Relaxed structures: NiCN2

Biaxial strain was applied to NiCN2 in the (0001) plane. Positive strain is tensile. The atoms and the rest of the lattice relaxed, so that the only stress is the imposed one.

NiCN2 (R-3m), spin-polarized, relaxed in HSE06 (our DFT code):
{"group": "R-3m", "cell": {"a": 3.172, "c": 13.842}, "sites": [["C", "3b", 0, 0, 0.5], ["N", "6c", 0, 0, 0.4118], ["Ni", "3a", 0, 0, 0]]}

NiCN2 (R-3m), spin-polarized, relaxed in GAM (VASP):
{"group": "R-3m", "cell": {"a": 3.224, "c": 13.964}, "sites": [["C", "3b", 0, 0, 0.5], ["N", "6c", 0, 0, 0.4117], ["Ni", "3a", 0, 0, 0]]}

NiCN2 (R-3m), spin-polarized, relaxed in PBEsol0 (our DFT code):
{"group": "R-3m", "cell": {"a": 3.12, "c": 13.771}, "sites": [["C", "3b", 0, 0, 0.5], ["N", "6c", 0, 0, 0.4115], ["Ni", "3a", 0, 0, 0]]}

NiCN2 (R-3m), -1.5% biaxial strain in the (0001) plane, spin-polarized, relaxed in HSE06 (our DFT code):
{"group": "R-3m", "cell": {"a": 3.125, "c": 13.93}, "sites": [["C", "3b", 0, 0, 0.5], ["N", "6c", 0, 0, 0.4125], ["Ni", "3a", 0, 0, 0]]}

NiCN2 (R-3m), -1.5% biaxial strain in the (0001) plane, spin-polarized, relaxed in PBEsol (our DFT code):
{"group": "R-3m", "cell": {"a": 3.017, "c": 13.895}, "sites": [["C", "3b", 0, 0, 0.5], ["N", "6c", 0, 0, 0.411], ["Ni", "3a", 0, 0, 0]]}

NiCN2 (R-3m), -1.5% biaxial strain in the (0001) plane, spin-polarized, relaxed in r2SCAN (our DFT code):
{"group": "R-3m", "cell": {"a": 3.086, "c": 13.963}, "sites": [["C", "3b", 0, 0, 0.5], ["N", "6c", 0, 0, 0.4122], ["Ni", "3a", 0, 0, 0]]}

NiCN2 (R-3m), -1.5% biaxial strain in the (0001) plane, spin-polarized, relaxed in GAM (VASP):
{"group": "R-3m", "cell": {"a": 3.175, "c": 14.054}, "sites": [["C", "3b", 0, 0, 0.5], ["N", "6c", 0, 0, 0.4123], ["Ni", "3a", 0, 0, 0]]}

NiCN2 (R-3m), -1.5% biaxial strain in the (0001) plane, spin-polarized, relaxed in r2SCAN+rVV10 (our DFT code):
{"group": "R-3m", "cell": {"a": 3.067, "c": 13.966}, "sites": [["C", "3b", 0, 0, 0.5], ["N", "6c", 0, 0, 0.4123], ["Ni", "3a", 0, 0, 0]]}

NiCN2 (R-3m), -3% biaxial strain in the (0001) plane, spin-polarized, relaxed in HSE06 (our DFT code):
{"group": "R-3m", "cell": {"a": 3.077, "c": 14.02}, "sites": [["C", "3b", 0, 0, 0.5], ["N", "6c", 0, 0, 0.4131], ["Ni", "3a", 0, 0, 0]]}

NiCN2 (R-3m), -3% biaxial strain in the (0001) plane, spin-polarized, relaxed in PBEsol (our DFT code):
{"group": "R-3m", "cell": {"a": 2.971, "c": 14.003}, "sites": [["C", "3b", 0, 0, 0.5], ["N", "6c", 0, 0, 0.4117], ["Ni", "3a", 0, 0, 0]]}

NiCN2 (R-3m), -3% biaxial strain in the (0001) plane, spin-polarized, relaxed in r2SCAN (our DFT code):
{"group": "R-3m", "cell": {"a": 3.039, "c": 14.057}, "sites": [["C", "3b", 0, 0, 0.5], ["N", "6c", 0, 0, 0.4129], ["Ni", "3a", 0, 0, 0]]}

NiCN2 (R-3m), -3% biaxial strain in the (0001) plane, spin-polarized, relaxed in GAM (VASP):
{"group": "R-3m", "cell": {"a": 3.127, "c": 14.147}, "sites": [["C", "3b", 0, 0, 0.5], ["N", "6c", 0, 0, 0.413], ["Ni", "3a", 0, 0, 0]]}

NiCN2 (R-3m), -3% biaxial strain in the (0001) plane, spin-polarized, relaxed in r2SCAN+rVV10 (our DFT code):
{"group": "R-3m", "cell": {"a": 3.02, "c": 14.062}, "sites": [["C", "3b", 0, 0, 0.5], ["N", "6c", 0, 0, 0.4129], ["Ni", "3a", 0, 0, 0]]}

NiCN2 (R-3m), -4.5% biaxial strain in the (0001) plane, spin-polarized, relaxed in HSE06 (our DFT code):
{"group": "R-3m", "cell": {"a": 3.03, "c": 14.114}, "sites": [["C", "3b", 0, 0, 0.5], ["N", "6c", 0, 0, 0.4137], ["Ni", "3a", 0, 0, 0]]}

NiCN2 (R-3m), -4.5% biaxial strain in the (0001) plane, spin-polarized, relaxed in PBEsol (our DFT code):
{"group": "R-3m", "cell": {"a": 2.925, "c": 14.111}, "sites": [["C", "3b", 0, 0, 0.5], ["N", "6c", 0, 0, 0.4124], ["Ni", "3a", 0, 0, 0]]}

NiCN2 (R-3m), -4.5% biaxial strain in the (0001) plane, spin-polarized, relaxed in r2SCAN (our DFT code):
{"group": "R-3m", "cell": {"a": 2.992, "c": 14.155}, "sites": [["C", "3b", 0, 0, 0.5], ["N", "6c", 0, 0, 0.4136], ["Ni", "3a", 0, 0, 0]]}

NiCN2 (R-3m), -4.5% biaxial strain in the (0001) plane, spin-polarized, relaxed in GAM (VASP):
{"group": "R-3m", "cell": {"a": 3.078, "c": 14.244}, "sites": [["C", "3b", 0, 0, 0.5], ["N", "6c", 0, 0, 0.4136], ["Ni", "3a", 0, 0, 0]]}

NiCN2 (R-3m), -4.5% biaxial strain in the (0001) plane, spin-polarized, relaxed in r2SCAN+rVV10 (our DFT code):
{"group": "R-3m", "cell": {"a": 2.973, "c": 14.161}, "sites": [["C", "3b", 0, 0, 0.5], ["N", "6c", 0, 0, 0.4136], ["Ni", "3a", 0, 0, 0]]}

NiCN2 (R-3m), -4.5% biaxial strain in the (0001) plane, spin-polarized, relaxed in PBEsol0 (our DFT code):
{"group": "R-3m", "cell": {"a": 2.98, "c": 14.057}, "sites": [["C", "3b", 0, 0, 0.5], ["N", "6c", 0, 0, 0.4135], ["Ni", "3a", 0, 0, 0]]}

NiCN2 (R-3m), -4.5% biaxial strain in the (0001) plane, other dimensions held, spin-polarized, relaxed in HSE06 (our DFT code):
{"group": "R-3m", "cell": {"a": 3.03, "c": 13.842}, "sites": [["C", "3b", 0, 0, 0.5], ["N", "6c", 0, 0, 0.4124], ["Ni", "3a", 0, 0, 0]]}

NiCN2 (R-3m), -4.5% biaxial strain in the (0001) plane, other dimensions held, spin-polarized, relaxed in PBEsol (our DFT code):
{"group": "R-3m", "cell": {"a": 2.925, "c": 13.789}, "sites": [["C", "3b", 0, 0, 0.5], ["N", "6c", 0, 0, 0.4107], ["Ni", "3a", 0, 0, 0]]}

NiCN2 (R-3m), -4.5% biaxial strain in the (0001) plane, other dimensions held, spin-polarized, relaxed in r2SCAN (our DFT code):
{"group": "R-3m", "cell": {"a": 2.992, "c": 13.871}, "sites": [["C", "3b", 0, 0, 0.5], ["N", "6c", 0, 0, 0.4121], ["Ni", "3a", 0, 0, 0]]}

NiCN2 (R-3m), -4.5% biaxial strain in the (0001) plane, other dimensions held, spin-polarized, relaxed in GAM (VASP):
{"group": "R-3m", "cell": {"a": 3.078, "c": 13.964}, "sites": [["C", "3b", 0, 0, 0.5], ["N", "6c", 0, 0, 0.4121], ["Ni", "3a", 0, 0, 0]]}

NiCN2 (R-3m), -4.5% biaxial strain in the (0001) plane, other dimensions held, spin-polarized, relaxed in r2SCAN+rVV10 (our DFT code):
{"group": "R-3m", "cell": {"a": 2.973, "c": 13.872}, "sites": [["C", "3b", 0, 0, 0.5], ["N", "6c", 0, 0, 0.4121], ["Ni", "3a", 0, 0, 0]]}
